Computed properties of InGaS2 (Pm)

This crystal was derived from InSe (R3m) by replacing 50% of the In by Ga in an ordered pattern, then replacing Se by S.

How was it computed?
We optimised the atoms and lattice with plane-wave PBE+D3(BJ) in VASP, keeping the symmetry. We then ran G0W0@PBE (VASP) on the result. For comparison we relaxed it with the machine-learned potential PET-MAD-S 1.6+D3(BJ).

Computing times, on virtual CPUs of a shared server
Method | k-points | One run
PBE+D3(BJ) (VASP) | 7×4×3 | not given
r2SCAN+D3(BJ) (GPAW) | 7×4×3 | 6.2 min on 4 CPUs
HSE06@PBE (GPAW) | 4×2×2 | 96 s on 2 CPUs
G0W0@PBE (VASP) | 3×2×2 | not given
PET-MAD-S 1.6+D3(BJ) | n/a | under 1 s on 1 CPU
One run is the wall time to compute the 8-atom cell from scratch, at fixed geometry with those k-points, plus any analysis of its bands, orbitals and charges, which differs between methods.

The G0W0@PBE gap is rough, as its k-mesh is coarse. The formation energy's elemental references include the S8 molecule.

Where are the atoms?
The crystal is monoclinic (Pm). Its primitive cell in fractional coordinates:
a, b, c = 3.709, 6.463, 8.179 Å; α, β, γ = 105.15°, 90°, 90°
S 0.5 0.8724 0.1451
S 0 0.3878 0.1426
S 0 0.1646 0.5169
S 0.5 0.682 0.5224
Ga 0 0.8868 0.6478
Ga 0.5 0.5078 0.0156
In 0.5 0.3914 0.6824
In 0 0.9918 0.9809

What does the calculation predict?
Property | PBE+D3(BJ) | G0W0@PBE | PET-MAD-S 1.6+D3(BJ)
Band gap (eV) | 1.05 | 1.90 | n/a
Formation energy (eV/atom) | −0.642 | n/a | −0.790
Volume per atom (Å³) | 23.66 | n/a | 23.65
Bulk modulus (GPa) | 32 | n/a | 35
Harmonic-mean electron mass (m_e) | 0.188 | n/a | n/a

In PBE+D3(BJ) the gap is direct; the valence edge is mainly S p.

What is known of its stability?
At 0 K, PBE+D3(BJ) finds no imaginary vibration at the zone centre.